Relaxed structures: MnS

The outermost plane of Mn on both faces of a (001) film of MnS was replaced by Fe, Ni or Cd. The film has 10 atoms in its cell. They relaxed, at the in-plane lattice that an earlier step gave it.

A (001) film of MnS, about 12 Å thick, spin-polarized, not the ground state, relaxed in PBEsol (VASP):
10
Lattice="3.5002 0 0 0 3.5002 0 0 0 22.9002" pbc="T T F"
S 0 0 6.431
Mn 1.75 1.75 6.642
Mn 0 0 8.905
S 1.75 1.75 9.065
S 0 0 11.45
Mn 1.75 1.75 11.45
S 1.75 1.75 13.835
Mn 0 0 13.996
Mn 1.75 1.75 16.258
S 0 0 16.469

A (001) film of MnS, about 12 Å thick, with Fe for the outermost Mn, spin-polarized, relaxed in PBEsol (VASP):
10
Lattice="3.5002 0 0 0 3.5002 0 0 0 23.0377" pbc="T T F"
S 0 0 6.55
Fe 1.75 1.75 6.865
Mn 0 0 8.949
S 1.75 1.75 9.157
S 0 0 11.519
Mn 1.75 1.75 11.519
S 1.75 1.75 13.881
Mn 0 0 14.089
Fe 1.75 1.75 16.173
S 0 0 16.487

A (001) film of MnS, about 12 Å thick, with Ni for the outermost Mn, spin-polarized, relaxed in PBEsol (VASP):
10
Lattice="3.5002 0 0 0 3.5002 0 0 0 23.0377" pbc="T T F"
S 0 0 6.544
Ni 1.75 1.75 6.917
Mn 0 0 8.818
S 1.75 1.75 9.108
S 0 0 11.519
Mn 1.75 1.75 11.519
S 1.75 1.75 13.929
Mn 0 0 14.22
Ni 1.75 1.75 16.121
S 0 0 16.493

A (001) film of MnS, about 12 Å thick, with Cd for the outermost Mn, spin-polarized, relaxed in PBEsol (VASP):
10
Lattice="3.5002 0 0 0 3.5002 0 0 0 23.0377" pbc="T T F"
Cd 1.75 1.75 6.255
S 0 0 6.447
Mn 0 0 9.007
S 1.75 1.75 9.113
S 0 0 11.519
Mn 1.75 1.75 11.519
S 1.75 1.75 13.925
Mn 0 0 14.031
S 0 0 16.591
Cd 1.75 1.75 16.783
